Relaxed structures: CrN

In CrN, every Cr atom was replaced by Fe or Mo. Each began in the structure of CrN, and the atoms and the lattice relaxed within its symmetry.

CrN (I4/mmm), spin-polarized, relaxed in PBEsol (GPAW):
{"group": "I4/mmm", "cell": {"a": 2.888, "c": 4.064}, "sites": [["Cr", "2a", 0, 0, 0], ["N", "2b", 0, 0, 0.5]]}

CrN (I4/mmm), spin-polarized, relaxed in optB86b-vdW (VASP):
{"group": "I4/mmm", "cell": {"a": 2.908, "c": 4.085}, "sites": [["Cr", "2a", 0, 0, 0], ["N", "2b", 0, 0, 0.5]]}

CrN (I4/mmm), spin-polarized, relaxed in GAM (VASP):
{"group": "I4/mmm", "cell": {"a": 2.969, "c": 4.225}, "sites": [["Cr", "2a", 0, 0, 0], ["N", "2b", 0, 0, 0.5]]}

FeN (I4/mmm), spin-polarized, relaxed in PBEsol (GPAW) (doubtful):
{"group": "I4/mmm", "cell": {"a": 2.855, "c": 4.018}, "sites": [["Fe", "2a", 0, 0, 0], ["N", "2b", 0, 0, 0.5]]}

FeN (I4/mmm), spin-polarized, relaxed in optB86b-vdW (VASP):
{"group": "I4/mmm", "cell": {"a": 2.859, "c": 4.038}, "sites": [["Fe", "2a", 0, 0, 0], ["N", "2b", 0, 0, 0.5]]}

FeN (I4/mmm), spin-polarized, relaxed in GAM (VASP):
{"group": "I4/mmm", "cell": {"a": 3.019, "c": 4.139}, "sites": [["Fe", "2a", 0, 0, 0], ["N", "2b", 0, 0, 0.5]]}

FeN (I4/mmm), spin-polarized, relaxed in r2SCAN (VASP):
{"group": "I4/mmm", "cell": {"a": 2.956, "c": 4.088}, "sites": [["Fe", "2a", 0, 0, 0], ["N", "2b", 0, 0, 0.5]]}

MoN (Fm-3m), unstable to distortion according to a learned potential, relaxed in PBEsol (GPAW):
{"group": "Fm-3m", "cell": {"a": 4.291}, "sites": [["Mo", "4a", 0, 0, 0], ["N", "4b", 0, 0, 0.5]]}

MoN (started in Fm-3m), unstable to distortion according to a learned potential, relaxed in optB86b-vdW (VASP):
{"group": "I4/mmm", "cell": {"a": 3.059, "c": 4.314}, "sites": [["Mo", "2a", 0, 0, 0], ["N", "2b", 0, 0, 0.5]]}

MoN (started in Fm-3m), unstable to distortion according to a learned potential, relaxed in GAM (VASP):
{"group": "I4/mmm", "cell": {"a": 3.072, "c": 4.337}, "sites": [["Mo", "2a", 0, 0, 0], ["N", "2b", 0, 0, 0.5]]}

MoN (I4/mmm), held on the lattice of CrN, relaxed in PBEsol (GPAW):
{"group": "I4/mmm", "cell": {"a": 2.887, "c": 4.064}, "sites": [["Mo", "2a", 0, 0, 0], ["N", "2b", 0, 0, 0.5]]}

MoN (I4/mmm), held on the lattice of CrN, relaxed in optB86b-vdW (VASP):
{"group": "I4/mmm", "cell": {"a": 2.908, "c": 4.085}, "sites": [["Mo", "2a", 0, 0, 0], ["N", "2b", 0, 0, 0.5]]}

MoN (I4/mmm), held on the lattice of CrN, relaxed in GAM (VASP):
{"group": "I4/mmm", "cell": {"a": 2.969, "c": 4.225}, "sites": [["Mo", "2a", 0, 0, 0], ["N", "2b", 0, 0, 0.5]]}

MoN (I4/mmm), held on the lattice of CrN, relaxed in r2SCAN (VASP):
{"group": "I4/mmm", "cell": {"a": 2.947, "c": 4.144}, "sites": [["Mo", "2a", 0, 0, 0], ["N", "2b", 0, 0, 0.5]]}
